Relaxed structures: TiAl3

In TiAl3, one Ti atom in 9 was replaced by Sc, Zr or Nb. All runs used one cell of 36 atoms, in which the atoms and the lattice relaxed.

TiAl3 (C2/m), relaxed in r2SCAN:
{"group": "C2/m", "cell": {"a": 5.035, "b": 2.909, "c": 9.114, "beta": 100.63}, "sites": [["Al", "2d", 0, 0.5, 0.5], ["Al", "4i", 0.2499, 0, 0.7496], ["Ti", "2a", 0, 0, 0]]}

TiAl3 (started in C2/m), relaxed in PBEsol (doubtful: it relaxed to a cell whose proportions differ from the given one's by over 8%):
{"group": "R-3m", "cell": {"a": 2.906, "c": 26.823}, "sites": [["Al", "3b", 0, 0, 0.5], ["Al", "6c", 0, 0, 0.2504], ["Ti", "3a", 0, 0, 0]]}

TiAl3 (C2/m), relaxed in r2SCAN+SOC:
{"group": "C2/m", "cell": {"a": 5.035, "b": 2.908, "c": 9.116, "beta": 100.61}, "sites": [["Al", "2d", 0, 0.5, 0.5], ["Al", "4i", 0.2499, 0, 0.7496], ["Ti", "2a", 0, 0, 0]]}

TiAl3 (C2/m), relaxed in HSE06:
{"group": "C2/m", "cell": {"a": 5.065, "b": 2.925, "c": 9.09, "beta": 100.73}, "sites": [["Al", "2d", 0, 0.5, 0.5], ["Al", "4i", 0.2495, 0.5, 0.2483], ["Ti", "2a", 0, 0, 0]]}

Sc substituting for Ti in TiAl3 (C2/m), 1 in 9, relaxed in r2SCAN:
{"group": "C2/m", "cell": {"a": 15.174, "b": 8.757, "c": 9.152, "beta": 100.59}, "sites": [["Al", "2d", 0, 0.5, 0.5], ["Al", "4h", 0, 0.1662, 0.5], ["Al", "4i", 0.0841, 0.5, 0.2528], ["Al", "4i", 0.0867, 0, 0.7463], ["Al", "4i", 0.1664, 0, 0.4983], ["Al", "4i", 0.2493, 0, 0.2485], ["Al", "8j", 0.0831, 0.3327, 0.7508], ["Al", "8j", 0.0857, 0.1727, 0.2539], ["Al", "8j", 0.1669, 0.3337, 0.5022], ["Al", "8j", 0.2499, 0.1661, 0.7475], ["Sc", "2a", 0, 0, 0], ["Ti", "4g", 0, 0.3396, 0], ["Ti", "4i", 0.1668, 0.5, 0.0011], ["Ti", "8j", 0.1698, 0.17, 0.0002]]}

Sc substituting for Ti in TiAl3 (C2/m), 1 in 9, relaxed in PBEsol (doubtful: it relaxed to a cell whose proportions differ from the given one's by over 8%):
{"group": "C2/m", "cell": {"a": 15.164, "b": 8.75, "c": 9.135, "beta": 100.6}, "sites": [["Al", "2d", 0, 0.5, 0.5], ["Al", "4h", 0, 0.1662, 0.5], ["Al", "4i", 0.084, 0.5, 0.2515], ["Al", "4i", 0.0868, 0, 0.7479], ["Al", "4i", 0.1664, 0, 0.4983], ["Al", "4i", 0.2491, 0, 0.247], ["Al", "8j", 0.0832, 0.3325, 0.7523], ["Al", "8j", 0.0855, 0.1725, 0.2523], ["Al", "8j", 0.1669, 0.3336, 0.5022], ["Al", "8j", 0.2499, 0.334, 0.2512], ["Sc", "2a", 0, 0, 0], ["Ti", "4g", 0, 0.34, 0], ["Ti", "4i", 0.1667, 0.5, 0.0011], ["Ti", "8j", 0.1699, 0.1701, 0.0003]]}

Sc substituting for Ti in TiAl3 (C2/m), 1 in 9, relaxed in r2SCAN+SOC:
{"group": "C2/m", "cell": {"a": 15.172, "b": 8.755, "c": 9.153, "beta": 100.6}, "sites": [["Al", "2d", 0, 0.5, 0.5], ["Al", "4h", 0, 0.1662, 0.5], ["Al", "4i", 0.0841, 0.5, 0.2529], ["Al", "4i", 0.0868, 0, 0.7462], ["Al", "4i", 0.1665, 0, 0.4983], ["Al", "4i", 0.2493, 0, 0.2486], ["Al", "8j", 0.0831, 0.3327, 0.7508], ["Al", "8j", 0.0858, 0.1727, 0.2539], ["Al", "8j", 0.1669, 0.3337, 0.5022], ["Al", "8j", 0.2499, 0.166, 0.7474], ["Sc", "2a", 0, 0, 0], ["Ti", "4g", 0, 0.3398, 0], ["Ti", "4i", 0.1668, 0.5, 0.0012], ["Ti", "8j", 0.1698, 0.17, 0.0002]]}

Sc substituting for Ti in TiAl3 (C2/m), 1 in 9, relaxed in HSE06:
{"group": "C2/m", "cell": {"a": 15.271, "b": 8.811, "c": 9.13, "beta": 100.67}, "sites": [["Al", "2d", 0, 0.5, 0.5], ["Al", "4h", 0, 0.1661, 0.5], ["Al", "4i", 0.0838, 0.5, 0.2509], ["Al", "4i", 0.0872, 0, 0.7478], ["Al", "4i", 0.1663, 0, 0.498], ["Al", "4i", 0.249, 0, 0.2463], ["Al", "8j", 0.0834, 0.3327, 0.753], ["Al", "8j", 0.0858, 0.1731, 0.2522], ["Al", "8j", 0.1668, 0.3335, 0.5024], ["Al", "8j", 0.2499, 0.3338, 0.2506], ["Sc", "2a", 0, 0, 0], ["Ti", "4g", 0, 0.3402, 0], ["Ti", "4i", 0.1667, 0.5, 0.0011], ["Ti", "8j", 0.1701, 0.1704, 0.0002]]}

Zr substituting for Ti in TiAl3 (C2/m), 1 in 9, relaxed in r2SCAN:
{"group": "C2/m", "cell": {"a": 15.179, "b": 8.769, "c": 9.149, "beta": 100.64}, "sites": [["Al", "2d", 0, 0.5, 0.5], ["Al", "4h", 0, 0.1669, 0.5], ["Al", "4i", 0.0838, 0.5, 0.2519], ["Al", "4i", 0.0861, 0, 0.7455], ["Al", "4i", 0.1671, 0, 0.4994], ["Al", "4i", 0.2494, 0, 0.2488], ["Al", "8j", 0.0831, 0.3328, 0.7505], ["Al", "8j", 0.0854, 0.1718, 0.2548], ["Al", "8j", 0.1671, 0.334, 0.5017], ["Al", "8j", 0.2499, 0.3338, 0.2517], ["Ti", "4g", 0, 0.3368, 0], ["Ti", "4i", 0.1667, 0.5, 0.0005], ["Ti", "8j", 0.1684, 0.1685, 0.0002], ["Zr", "2a", 0, 0, 0]]}

Zr substituting for Ti in TiAl3 (C2/m), 1 in 9, relaxed in PBEsol (doubtful: it relaxed to a cell whose proportions differ from the given one's by over 8%):
{"group": "C2/m", "cell": {"a": 15.171, "b": 8.759, "c": 9.131, "beta": 100.63}, "sites": [["Al", "2d", 0, 0.5, 0.5], ["Al", "4h", 0, 0.1669, 0.5], ["Al", "4i", 0.0837, 0.5, 0.2503], ["Al", "4i", 0.0861, 0, 0.7469], ["Al", "4i", 0.1671, 0, 0.4995], ["Al", "4i", 0.2494, 0, 0.2474], ["Al", "8j", 0.0833, 0.3329, 0.752], ["Al", "8j", 0.0853, 0.1716, 0.2533], ["Al", "8j", 0.1671, 0.334, 0.5017], ["Al", "8j", 0.2498, 0.3339, 0.2501], ["Ti", "4g", 0, 0.3367, 0], ["Ti", "4i", 0.1667, 0.5, 0.0005], ["Ti", "8j", 0.1684, 0.1685, 0.0002], ["Zr", "2a", 0, 0, 0]]}

Zr substituting for Ti in TiAl3 (C2/m), 1 in 9, relaxed in r2SCAN+SOC:
{"group": "C2/m", "cell": {"a": 15.182, "b": 8.765, "c": 9.148, "beta": 100.63}, "sites": [["Al", "2d", 0, 0.5, 0.5], ["Al", "4h", 0, 0.167, 0.5], ["Al", "4i", 0.0839, 0.5, 0.252], ["Al", "4i", 0.086, 0, 0.7454], ["Al", "4i", 0.1671, 0, 0.4994], ["Al", "4i", 0.2495, 0, 0.2489], ["Al", "8j", 0.0831, 0.3328, 0.7505], ["Al", "8j", 0.0855, 0.1717, 0.2548], ["Al", "8j", 0.1671, 0.334, 0.5017], ["Al", "8j", 0.2499, 0.3339, 0.2517], ["Ti", "4g", 0, 0.3369, 0], ["Ti", "4i", 0.1667, 0.5, 0.0005], ["Ti", "8j", 0.1685, 0.1686, 0.0002], ["Zr", "2a", 0, 0, 0]]}

Zr substituting for Ti in TiAl3 (C2/m), 1 in 9, relaxed in HSE06:
{"group": "C2/m", "cell": {"a": 15.275, "b": 8.823, "c": 9.124, "beta": 100.76}, "sites": [["Al", "2d", 0, 0.5, 0.5], ["Al", "4h", 0, 0.167, 0.5], ["Al", "4i", 0.0835, 0.5, 0.2498], ["Al", "4i", 0.0865, 0, 0.7477], ["Al", "4i", 0.167, 0, 0.4993], ["Al", "4i", 0.2492, 0, 0.2468], ["Al", "8j", 0.0833, 0.3329, 0.7526], ["Al", "8j", 0.0853, 0.1721, 0.2525], ["Al", "8j", 0.1671, 0.3338, 0.5016], ["Al", "8j", 0.2498, 0.3337, 0.2497], ["Ti", "4g", 0, 0.3369, 0], ["Ti", "4i", 0.1667, 0.5, 0.0005], ["Ti", "8j", 0.1685, 0.1687, 0.0002], ["Zr", "2a", 0, 0, 0]]}

Nb substituting for Ti in TiAl3 (C2/m), 1 in 9, relaxed in r2SCAN:
{"group": "C2/m", "cell": {"a": 15.128, "b": 8.736, "c": 9.114, "beta": 100.63}, "sites": [["Al", "2d", 0, 0.5, 0.5], ["Al", "4h", 0, 0.1671, 0.5], ["Al", "4i", 0.0834, 0.5, 0.2503], ["Al", "4i", 0.0836, 0, 0.7481], ["Al", "4i", 0.1672, 0, 0.4999], ["Al", "4i", 0.2495, 0.5, 0.7499], ["Al", "8j", 0.0835, 0.3341, 0.7494], ["Al", "8j", 0.0838, 0.1676, 0.2515], ["Al", "8j", 0.1669, 0.3339, 0.5], ["Al", "8j", 0.25, 0.3333, 0.2502], ["Nb", "2a", 0, 0, 0], ["Ti", "4g", 0, 0.3328, 0], ["Ti", "4i", 0.1667, 0.5, 0.0006], ["Ti", "8j", 0.1663, 0.1664, 0.9996]]}

Nb substituting for Ti in TiAl3 (C2/m), 1 in 9, relaxed in PBEsol (doubtful: it relaxed to a cell whose proportions differ from the given one's by over 8%):
{"group": "C2/m", "cell": {"a": 15.119, "b": 8.731, "c": 9.097, "beta": 100.63}, "sites": [["Al", "2d", 0, 0.5, 0.5], ["Al", "4h", 0, 0.1671, 0.5], ["Al", "4i", 0.0832, 0.5, 0.2487], ["Al", "4i", 0.0838, 0, 0.7495], ["Al", "4i", 0.1672, 0, 0.4999], ["Al", "4i", 0.2497, 0.5, 0.7514], ["Al", "8j", 0.0836, 0.1675, 0.25], ["Al", "8j", 0.0837, 0.3341, 0.7509], ["Al", "8j", 0.1669, 0.3339, 0.5], ["Al", "8j", 0.2498, 0.3333, 0.2485], ["Nb", "2a", 0, 0, 0], ["Ti", "4g", 0, 0.3327, 0], ["Ti", "4i", 0.1667, 0.5, 0.0005], ["Ti", "8j", 0.1662, 0.1663, 0.9996]]}

Nb substituting for Ti in TiAl3 (C2/m), 1 in 9, relaxed in r2SCAN+SOC:
{"group": "C2/m", "cell": {"a": 15.13, "b": 8.736, "c": 9.112, "beta": 100.63}, "sites": [["Al", "2d", 0, 0.5, 0.5], ["Al", "4h", 0, 0.167, 0.5], ["Al", "4i", 0.0834, 0.5, 0.2503], ["Al", "4i", 0.0837, 0, 0.7481], ["Al", "4i", 0.1672, 0, 0.4999], ["Al", "4i", 0.2495, 0.5, 0.7499], ["Al", "8j", 0.0835, 0.3341, 0.7493], ["Al", "8j", 0.0838, 0.1675, 0.2515], ["Al", "8j", 0.1669, 0.3338, 0.5], ["Al", "8j", 0.25, 0.3333, 0.2502], ["Nb", "2a", 0, 0, 0], ["Ti", "4g", 0, 0.3329, 0], ["Ti", "4i", 0.1666, 0.5, 0.0004], ["Ti", "8j", 0.1663, 0.1664, 0.9996]]}

Nb substituting for Ti in TiAl3 (C2/m), 1 in 9, relaxed in HSE06:
{"group": "C2/m", "cell": {"a": 15.213, "b": 8.785, "c": 9.09, "beta": 100.73}, "sites": [["Al", "2d", 0, 0.5, 0.5], ["Al", "4h", 0, 0.167, 0.5], ["Al", "4i", 0.0832, 0.5, 0.2482], ["Al", "4i", 0.0839, 0, 0.7502], ["Al", "4i", 0.1672, 0, 0.4998], ["Al", "4i", 0.2495, 0.5, 0.7518], ["Al", "8j", 0.0836, 0.1676, 0.2493], ["Al", "8j", 0.0838, 0.3343, 0.7512], ["Al", "8j", 0.1669, 0.334, 0.4999], ["Al", "8j", 0.2498, 0.3334, 0.2482], ["Nb", "2a", 0, 0, 0], ["Ti", "4g", 0, 0.3328, 0], ["Ti", "4i", 0.1667, 0.5, 0.0006], ["Ti", "8j", 0.1663, 0.1664, 0.9996]]}
